Relaxed structures: In12P6BiSb4As

In In12P6BiSb4As, every In atom was replaced by Al or Ga. Each began in the structure of In12P6BiSb4As, and the atoms and the lattice relaxed within its symmetry.

Ga12P6BiSb4As (Cm), held on the lattice of In12P6BiSb4As, relaxed in PBEsol (VASP):
{"group": "Cm", "cell": {"a": 14.572, "b": 13.102, "c": 7.546, "beta": 100.12}, "sites": [["As", "2a", 0.4401, 0.5, 0.3146], ["Bi", "2a", 0.439, 0, 0.8118], ["Ga", "2a", 0.0069, 0, 0.0203], ["Ga", "2a", 0.0153, 0.5, 0.4955], ["Ga", "2a", 0.2339, 0, 0.7425], ["Ga", "2a", 0.2478, 0.5, 0.251], ["Ga", "4b", 0.0078, 0.158, 0.4968], ["Ga", "4b", 0.0146, 0.3296, 0.0058], ["Ga", "4b", 0.2393, 0.1646, 0.2459], ["Ga", "4b", 0.2398, 0.3317, 0.7478], ["P", "2a", 0.1811, 0, 0.0637], ["P", "2a", 0.188, 0.5, 0.5618], ["P", "4b", 0.1817, 0.1645, 0.5581], ["P", "4b", 0.1875, 0.3317, 0.0638], ["Sb", "4b", 0.439, 0.336, 0.8138], ["Sb", "4b", 0.4393, 0.1694, 0.3123]]}
